Relaxed structures: HfGeO4

In HfGeO4, one Ge atom in 4 was replaced by Al, In or Sb. All runs used one cell of 24 atoms, in which the atoms and the lattice relaxed.

Al substituting for Ge in HfGeO4 (I41/a), 1 in 4, spin-polarized, relaxed in PBE (VASP):
24
Lattice="-2.4474 2.4465 5.2735 2.4474 -2.4465 5.2735 4.8943 4.8926 0" pbc="T T T"
Al 0 0 0.009
O 1.331 1.585 1.762
O 3.564 3.307 1.762
Ge 0.018 2.426 2.637
Ge 4.876 2.467 2.637
O -0.847 1.127 3.515
O 4.037 1.148 3.501
O 0.857 3.745 3.501
O 5.741 3.765 3.515
O 1.594 1.123 4.401
O 3.3 3.769 4.401
Hf 0 0 5.31
Ge 2.447 2.446 5.263
O 3.766 1.602 6.139
O 1.128 3.291 6.139
O -1.102 1.597 6.151
O 5.996 3.296 6.151
O 1.156 0.838 7.044
O 3.738 4.055 7.044
Hf 0.01 2.412 7.912
Hf 4.885 2.481 7.912
O 0.846 1.341 9.676
O 4.049 3.552 9.676
Hf 2.447 2.446 10.509

In substituting for Ge in HfGeO4 (I41/a), 1 in 4, spin-polarized, relaxed in PBE (VASP):
24
Lattice="-2.4895 2.4949 5.2974 2.4895 -2.4949 5.2974 4.9809 4.9917 0" pbc="T T T"
In 0 0 0.007
O 1.309 1.567 1.745
O 3.672 3.425 1.745
Ge 0.017 2.429 2.657
Ge 4.964 2.563 2.657
O 4.087 1.263 3.512
O 0.894 3.729 3.512
O -0.906 1.165 3.555
O 5.887 3.827 3.555
O 1.616 1.153 4.425
O 3.365 3.839 4.425
Hf 0 0 5.345
Ge 2.49 2.496 5.274
O 3.831 1.633 6.156
O 1.15 3.359 6.156
O -0.94 1.562 6.271
O 5.921 3.429 6.271
O 1.242 0.859 7.084
O 3.739 4.133 7.084
Hf 0.066 2.488 7.939
Hf 4.915 2.503 7.939
O 0.934 1.552 9.636
O 4.047 3.44 9.636
Hf 2.49 2.496 10.553

Sb substituting for Ge in HfGeO4 (I41/a), 1 in 4, spin-polarized, relaxed in PBE (VASP):
24
Lattice="-2.4709 2.4872 5.306 2.4709 -2.4872 5.306 4.9827 5.0153 0" pbc="T T T"
O 1.287 1.566 1.748
O 3.696 3.45 1.748
Ge 0.008 2.454 2.664
Ge 4.975 2.561 2.664
O 4.076 1.264 3.507
O 0.907 3.752 3.507
O -0.929 1.189 3.573
O 5.912 3.826 3.573
O 1.598 1.163 4.435
O 3.385 3.853 4.435
Hf 0 0 5.342
Ge 2.491 2.508 5.268
O 3.826 1.639 6.163
O 1.157 3.376 6.163
O -0.981 1.571 6.266
O 5.964 3.445 6.266
O 1.193 0.872 7.107
O 3.789 4.143 7.107
Hf 0.08 2.518 7.947
Hf 4.903 2.497 7.947
O 0.939 1.562 9.675
O 4.043 3.453 9.675
Sb 0 0 10.569
Hf 2.491 2.508 10.606
